Relaxed structures: Ca4H6BrCl

A uniaxial stress strained Ca4H6BrCl along [010]. Positive strain is tensile. Indices refer to the conventional cell of the ordered crystal (C2/m). On the hexagonal axes of the simpler crystal in which Cl and Br aren't told apart, [010] is of the type <11-20>. The atoms and the rest of the lattice relaxed, so that the only stress is the imposed one.

Ca4H6BrCl (C2/m), relaxed in HSE06 (VASP):
{"group": "C2/m", "cell": {"a": 15.07, "b": 3.879, "c": 6.731, "beta": 116.51}, "sites": [["Br", "2a", 0, 0, 0], ["Ca", "4i", 0.1545, 0, 0.8172], ["Ca", "4i", 0.1562, 0.5, 0.3259], ["Cl", "2d", 0, 0.5, 0.5], ["H", "4i", 0.1726, 0, 0.5055], ["H", "4i", 0.175, 0.5, 0.0081], ["H", "4i", 0.2481, 0.5, 0.7435]]}

Ca4H6BrCl (C2/m), -3% uniaxial strain along [010], relaxed in HSE06 (VASP):
{"group": "C2/m", "cell": {"a": 15.103, "b": 3.763, "c": 6.829, "beta": 116.32}, "sites": [["Br", "2d", 0, 0.5, 0.5], ["Ca", "4i", 0.1539, 0.5, 0.3098], ["Ca", "4i", 0.1568, 0, 0.8207], ["Cl", "2a", 0, 0, 0], ["H", "4i", 0.172, 0.5, 0.0025], ["H", "4i", 0.1759, 0, 0.5065], ["H", "4i", 0.2469, 0, 0.2397]]}

Ca4H6BrCl (C2/m), -3% uniaxial strain along [010], relaxed in PBEsol (GPAW):
{"group": "C2/m", "cell": {"a": 14.798, "b": 3.714, "c": 6.729, "beta": 116.32}, "sites": [["Br", "2a", 0, 0, 0], ["Ca", "4i", 0.1529, 0, 0.8104], ["Ca", "4i", 0.1556, 0.5, 0.3206], ["Cl", "2d", 0, 0.5, 0.5], ["H", "4i", 0.1727, 0, 0.5045], ["H", "4i", 0.1759, 0.5, 0.0078], ["H", "4i", 0.2474, 0.5, 0.7413]]}

Ca4H6BrCl (C2/m), -3% uniaxial strain along [010], relaxed in r2SCAN (VASP):
{"group": "C2/m", "cell": {"a": 15.047, "b": 3.754, "c": 6.811, "beta": 116.26}, "sites": [["Br", "2a", 0, 0, 0], ["Ca", "4i", 0.1536, 0, 0.8097], ["Ca", "4i", 0.1565, 0.5, 0.3207], ["Cl", "2d", 0, 0.5, 0.5], ["H", "4i", 0.172, 0, 0.5028], ["H", "4i", 0.1759, 0.5, 0.0068], ["H", "4i", 0.2468, 0.5, 0.7393]]}

Ca4H6BrCl (C2/m), -1.5% uniaxial strain along [010], relaxed in HSE06 (VASP):
{"group": "C2/m", "cell": {"a": 15.085, "b": 3.821, "c": 6.778, "beta": 116.41}, "sites": [["Br", "2d", 0, 0.5, 0.5], ["Ca", "4i", 0.1542, 0.5, 0.3135], ["Ca", "4i", 0.1565, 0, 0.8233], ["Cl", "2a", 0, 0, 0], ["H", "4i", 0.1723, 0.5, 0.004], ["H", "4i", 0.1754, 0, 0.5072], ["H", "4i", 0.2476, 0, 0.2417]]}

Ca4H6BrCl (C2/m), -1.5% uniaxial strain along [010], relaxed in PBEsol (GPAW):
{"group": "C2/m", "cell": {"a": 14.786, "b": 3.772, "c": 6.684, "beta": 116.51}, "sites": [["Br", "2a", 0, 0, 0], ["Ca", "4i", 0.1531, 0, 0.8134], ["Ca", "4i", 0.1553, 0.5, 0.3227], ["Cl", "2d", 0, 0.5, 0.5], ["H", "4i", 0.1728, 0, 0.5052], ["H", "4i", 0.1753, 0.5, 0.0079], ["H", "4i", 0.2481, 0.5, 0.7431]]}

Ca4H6BrCl (C2/m), -1.5% uniaxial strain along [010], relaxed in r2SCAN (VASP):
{"group": "C2/m", "cell": {"a": 15.031, "b": 3.812, "c": 6.762, "beta": 116.39}, "sites": [["Br", "2a", 0, 0, 0], ["Ca", "4i", 0.1538, 0, 0.8133], ["Ca", "4i", 0.1562, 0.5, 0.3233], ["Cl", "2d", 0, 0.5, 0.5], ["H", "4i", 0.1722, 0, 0.5042], ["H", "4i", 0.1754, 0.5, 0.0074], ["H", "4i", 0.2474, 0.5, 0.7413]]}

Ca4H6BrCl (C2/m), +1.5% uniaxial strain along [010], relaxed in HSE06 (VASP):
{"group": "C2/m", "cell": {"a": 15.012, "b": 3.937, "c": 6.688, "beta": 116.23}, "sites": [["Br", "2a", 0, 0, 0], ["Ca", "4i", 0.1549, 0, 0.4891], ["Ca", "4i", 0.156, 0.5, 0.9834], ["Cl", "2d", 0, 0.5, 0.5], ["H", "4i", 0.1729, 0, 0.839], ["H", "4i", 0.1746, 0.5, 0.3401], ["H", "4i", 0.2484, 0.5, 0.7517]]}

Ca4H6BrCl (C2/m), +1.5% uniaxial strain along [010], relaxed in PBEsol (GPAW):
{"group": "C2/m", "cell": {"a": 14.713, "b": 3.886, "c": 6.606, "beta": 116.39}, "sites": [["Br", "2a", 0, 0, 0], ["Ca", "4i", 0.1536, 0, 0.4883], ["Ca", "4i", 0.1548, 0.5, 0.9828], ["Cl", "2d", 0, 0.5, 0.5], ["H", "4i", 0.173, 0, 0.8396], ["H", "4i", 0.1745, 0.5, 0.3404], ["H", "4i", 0.2487, 0.5, 0.7516]]}

Ca4H6BrCl (C2/m), +1.5% uniaxial strain along [010], relaxed in r2SCAN (VASP):
{"group": "C2/m", "cell": {"a": 14.962, "b": 3.928, "c": 6.676, "beta": 116.26}, "sites": [["Br", "2a", 0, 0, 0], ["Ca", "4i", 0.1544, 0, 0.489], ["Ca", "4i", 0.1556, 0.5, 0.9832], ["Cl", "2d", 0, 0.5, 0.5], ["H", "4i", 0.1728, 0, 0.839], ["H", "4i", 0.1746, 0.5, 0.3403], ["H", "4i", 0.2482, 0.5, 0.7518]]}

Ca4H6BrCl (C2/m), +3% uniaxial strain along [010], relaxed in HSE06 (VASP):
{"group": "C2/m", "cell": {"a": 14.956, "b": 3.995, "c": 6.649, "beta": 115.94}, "sites": [["Br", "2a", 0, 0, 0], ["Ca", "4i", 0.1552, 0, 0.4866], ["Ca", "4i", 0.1557, 0.5, 0.9804], ["Cl", "2d", 0, 0.5, 0.5], ["H", "4i", 0.1733, 0, 0.8384], ["H", "4i", 0.1743, 0.5, 0.3383], ["H", "4i", 0.2485, 0.5, 0.7506]]}

Ca4H6BrCl (C2/m), +3% uniaxial strain along [010], relaxed in PBEsol (GPAW):
{"group": "C2/m", "cell": {"a": 14.649, "b": 3.944, "c": 6.57, "beta": 116.07}, "sites": [["Br", "2a", 0, 0, 0], ["Ca", "4i", 0.1539, 0, 0.4863], ["Ca", "4i", 0.1546, 0.5, 0.9804], ["Cl", "2d", 0, 0.5, 0.5], ["H", "4i", 0.1732, 0, 0.8393], ["H", "4i", 0.1741, 0.5, 0.3393], ["H", "4i", 0.249, 0.5, 0.7509]]}

Ca4H6BrCl (C2/m), +3% uniaxial strain along [010], relaxed in r2SCAN (VASP):
{"group": "C2/m", "cell": {"a": 14.903, "b": 3.986, "c": 6.639, "beta": 115.95}, "sites": [["Br", "2a", 0, 0, 0], ["Ca", "4i", 0.1548, 0, 0.4866], ["Ca", "4i", 0.1554, 0.5, 0.9802], ["Cl", "2d", 0, 0.5, 0.5], ["H", "4i", 0.1731, 0, 0.8385], ["H", "4i", 0.1743, 0.5, 0.3386], ["H", "4i", 0.2483, 0.5, 0.7507]]}

Ca4H6BrCl (C2/m), +3% uniaxial strain along [010], other dimensions held, relaxed in HSE06 (VASP):
{"group": "C2/m", "cell": {"a": 15.07, "b": 3.995, "c": 6.731, "beta": 116.51}, "sites": [["Br", "2d", 0, 0.5, 0.5], ["Ca", "4i", 0.1553, 0.5, 0.3225], ["Ca", "4i", 0.1559, 0, 0.8306], ["Cl", "2a", 0, 0, 0], ["H", "4i", 0.1732, 0.5, 0.0079], ["H", "4i", 0.1746, 0, 0.5104], ["H", "4i", 0.2481, 0, 0.245]]}

Ca4H6BrCl (C2/m), +3% uniaxial strain along [010], other dimensions held, relaxed in PBEsol (GPAW):
{"group": "C2/m", "cell": {"a": 14.778, "b": 3.944, "c": 6.643, "beta": 116.68}, "sites": [["Br", "2a", 0, 0, 0], ["Ca", "4i", 0.154, 0, 0.8208], ["Ca", "4i", 0.1548, 0.5, 0.3287], ["Cl", "2d", 0, 0.5, 0.5], ["H", "4i", 0.1732, 0, 0.5073], ["H", "4i", 0.1744, 0.5, 0.0094], ["H", "4i", 0.2486, 0.5, 0.7459]]}

Ca4H6BrCl (C2/m), +3% uniaxial strain along [010], other dimensions held, relaxed in r2SCAN (VASP):
{"group": "C2/m", "cell": {"a": 15.02, "b": 3.986, "c": 6.717, "beta": 116.52}, "sites": [["Br", "2d", 0, 0.5, 0.5], ["Ca", "4i", 0.1549, 0.5, 0.3218], ["Ca", "4i", 0.1556, 0, 0.8301], ["Cl", "2a", 0, 0, 0], ["H", "4i", 0.1731, 0.5, 0.0077], ["H", "4i", 0.1746, 0, 0.5103], ["H", "4i", 0.2479, 0, 0.2445]]}
